Relaxed structures: CaCo2SiGe

The amount of In in CaCo2SiGe was varied, by putting it in place of one Ge atom in cells of 45 and 25 atoms. In each cell the atoms and the lattice relaxed.

CaCo2SiGe (I4mm), relaxed in r2SCAN+rVV10:
{"group": "I4mm", "cell": {"a": 3.886, "c": 10.049}, "sites": [["Ca", "2a", 0, 0, 0], ["Co", "4b", 0, 0.5, 0.2552], ["Ge", "2a", 0, 0, 0.6296], ["Si", "2a", 0, 0, 0.3648]]}

CaCo2SiGe (I4mm), relaxed in HSE06:
{"group": "I4mm", "cell": {"a": 3.911, "c": 9.96}, "sites": [["Ca", "2a", 0, 0, 0.9994], ["Co", "4b", 0, 0.5, 0.2556], ["Ge", "2a", 0, 0, 0.633], ["Si", "2a", 0, 0, 0.3611]]}

CaCo2SiGe (I4mm), relaxed in HSE12s:
{"group": "I4mm", "cell": {"a": 3.944, "c": 9.78}, "sites": [["Ca", "2a", 0, 0, 0.9995], ["Co", "4b", 0, 0.5, 0.2558], ["Ge", "2a", 0, 0, 0.6347], ["Si", "2a", 0, 0, 0.3589]]}

In substituting for Ge in CaCo2SiGe (I4mm), 11.1% In, relaxed in r2SCAN:
{"group": "I4mm", "cell": {"a": 11.74, "c": 10.154}, "sites": [["Ca", "2a", 0, 0, 0.6653], ["Ca", "8c", 0.1693, 0.1693, 0.1631], ["Ca", "8d", 0, 0.334, 0.6675], ["Co", "4b", 0, 0.5, 0.4214], ["Co", "8d", 0, 0.1678, 0.9196], ["Co", "8d", 0, 0.1743, 0.4298], ["Co", "16e", 0.1661, 0.3335, 0.9223], ["Ge", "8c", 0.1672, 0.1672, 0.7976], ["Ge", "8d", 0, 0.3334, 0.2971], ["In", "2a", 0, 0, 0.2899], ["Si", "2a", 0, 0, 0.0224], ["Si", "8c", 0.1673, 0.1673, 0.5315], ["Si", "8d", 0, 0.3336, 0.0297]]}

In substituting for Ge in CaCo2SiGe (I4mm), 11.1% In, relaxed in PBEsol:
{"group": "I4mm", "cell": {"a": 11.676, "c": 10.073}, "sites": [["Ca", "2a", 0, 0, 0.6654], ["Ca", "8c", 0.1691, 0.1691, 0.163], ["Ca", "8d", 0, 0.334, 0.6675], ["Co", "4b", 0, 0.5, 0.4214], ["Co", "8d", 0, 0.1681, 0.9193], ["Co", "8d", 0, 0.1742, 0.4302], ["Co", "16e", 0.1662, 0.3335, 0.9222], ["Ge", "8c", 0.1673, 0.1673, 0.7957], ["Ge", "8d", 0, 0.3333, 0.2952], ["In", "2a", 0, 0, 0.2885], ["Si", "2a", 0, 0, 0.0228], ["Si", "8c", 0.1675, 0.1675, 0.5336], ["Si", "8d", 0, 0.3336, 0.0317]]}

In substituting for Ge in CaCo2SiGe (I4mm), 11.1% In, relaxed in r2SCAN+rVV10:
{"group": "I4mm", "cell": {"a": 11.708, "c": 10.104}, "sites": [["Ca", "2a", 0, 0, 0.6655], ["Ca", "8c", 0.1692, 0.1692, 0.1633], ["Ca", "8d", 0, 0.334, 0.6676], ["Co", "4b", 0, 0.5, 0.4214], ["Co", "8d", 0, 0.1679, 0.9194], ["Co", "8d", 0, 0.1743, 0.4298], ["Co", "16e", 0.1661, 0.3335, 0.9222], ["Ge", "8c", 0.1672, 0.1672, 0.7969], ["Ge", "8d", 0, 0.3334, 0.2964], ["In", "2a", 0, 0, 0.2896], ["Si", "2a", 0, 0, 0.0225], ["Si", "8c", 0.1674, 0.1674, 0.5322], ["Si", "8d", 0, 0.3336, 0.0305]]}

In substituting for Ge in CaCo2SiGe (I4mm), 11.1% In, relaxed in HSE06:
{"group": "I4mm", "cell": {"a": 11.797, "c": 10.003}, "sites": [["Ca", "2a", 0, 0, 0.6644], ["Ca", "8c", 0.1696, 0.1696, 0.1629], ["Ca", "8d", 0, 0.3341, 0.6671], ["Co", "4b", 0, 0.5, 0.422], ["Co", "8d", 0, 0.1677, 0.9202], ["Co", "8d", 0, 0.1739, 0.4303], ["Co", "16e", 0.1658, 0.3333, 0.9227], ["Ge", "8c", 0.1671, 0.1671, 0.8006], ["Ge", "8d", 0, 0.3334, 0.3004], ["In", "2a", 0, 0, 0.2913], ["Si", "2a", 0, 0, 0.018], ["Si", "8c", 0.1674, 0.1674, 0.5274], ["Si", "8d", 0, 0.3336, 0.0269]]}

In substituting for Ge in CaCo2SiGe (I4mm), 11.1% In, relaxed in HSE12s:
{"group": "I4mm", "cell": {"a": 11.908, "c": 9.802}, "sites": [["Ca", "2a", 0, 0, 0.664], ["Ca", "8c", 0.1697, 0.1697, 0.1634], ["Ca", "8d", 0, 0.3342, 0.6672], ["Co", "4b", 0, 0.5, 0.4225], ["Co", "8d", 0, 0.1677, 0.9203], ["Co", "8d", 0, 0.174, 0.4308], ["Co", "16e", 0.1656, 0.3332, 0.9227], ["Ge", "8c", 0.167, 0.167, 0.8021], ["Ge", "8d", 0, 0.3335, 0.3022], ["In", "2a", 0, 0, 0.2927], ["Si", "2a", 0, 0, 0.0149], ["Si", "8c", 0.1676, 0.1676, 0.5248], ["Si", "8d", 0, 0.3336, 0.0252]]}

In substituting for Ge in CaCo2SiGe (I4mm), 20% In, relaxed in r2SCAN:
{"group": "I4", "cell": {"a": 8.78, "c": 10.201}, "sites": [["Ca", "2a", 0, 0, 0.8011], ["Ca", "8c", 0.1015, 0.3053, 0.3025], ["Co", "4b", 0, 0.5, 0.0439], ["Co", "8c", 0.1, 0.799, 0.5468], ["Co", "8c", 0.1042, 0.7918, 0.0371], ["Ge", "8c", 0.1006, 0.3008, 0.6686], ["In", "2a", 0, 0, 0.1773], ["Si", "2a", 0, 0, 0.4448], ["Si", "8c", 0.1008, 0.3011, 0.9363]]}

In substituting for Ge in CaCo2SiGe (I4mm), 20% In, relaxed in PBEsol:
{"group": "I4", "cell": {"a": 8.73, "c": 10.12}, "sites": [["Ca", "2a", 0, 0, 0.8009], ["Ca", "8c", 0.1013, 0.3048, 0.3026], ["Co", "4b", 0, 0.5, 0.044], ["Co", "8c", 0.1002, 0.7984, 0.5473], ["Co", "8c", 0.1041, 0.792, 0.0367], ["Ge", "8c", 0.1008, 0.301, 0.6706], ["In", "2a", 0, 0, 0.1787], ["Si", "2a", 0, 0, 0.4446], ["Si", "8c", 0.1009, 0.3014, 0.9339]]}

In substituting for Ge in CaCo2SiGe (I4mm), 20% In, relaxed in r2SCAN+rVV10:
{"group": "I4", "cell": {"a": 8.755, "c": 10.151}, "sites": [["Ca", "2a", 0, 0, 0.8008], ["Ca", "8c", 0.1014, 0.305, 0.3023], ["Co", "4b", 0, 0.5, 0.044], ["Co", "8c", 0.1001, 0.7988, 0.547], ["Co", "8c", 0.1042, 0.7919, 0.0372], ["Ge", "8c", 0.1007, 0.3009, 0.6694], ["In", "2a", 0, 0, 0.1776], ["Si", "2a", 0, 0, 0.4447], ["Si", "8c", 0.1008, 0.3012, 0.9355]]}

In substituting for Ge in CaCo2SiGe (I4mm), 20% In, relaxed in HSE06:
{"group": "I4", "cell": {"a": 8.824, "c": 10.049}, "sites": [["Ca", "2a", 0, 0, 0.8014], ["Ca", "8c", 0.1013, 0.3056, 0.3028], ["Co", "4b", 0, 0.5, 0.0435], ["Co", "8c", 0.0999, 0.7993, 0.5463], ["Co", "8c", 0.104, 0.7923, 0.0366], ["Ge", "8c", 0.1008, 0.3009, 0.6653], ["In", "2a", 0, 0, 0.1759], ["Si", "2a", 0, 0, 0.4487], ["Si", "8c", 0.1008, 0.3011, 0.94]]}

In substituting for Ge in CaCo2SiGe (I4mm), 20% In, relaxed in HSE12s:
{"group": "I4", "cell": {"a": 8.908, "c": 9.854}, "sites": [["Ca", "2a", 0, 0, 0.8019], ["Ca", "8c", 0.1009, 0.3056, 0.3023], ["Co", "4b", 0, 0.5, 0.0436], ["Co", "8c", 0.1001, 0.7996, 0.546], ["Co", "8c", 0.1041, 0.792, 0.036], ["Ge", "8c", 0.1005, 0.3006, 0.6636], ["In", "2a", 0, 0, 0.1741], ["Si", "2a", 0, 0, 0.4516], ["Si", "8c", 0.1009, 0.3012, 0.9425]]}
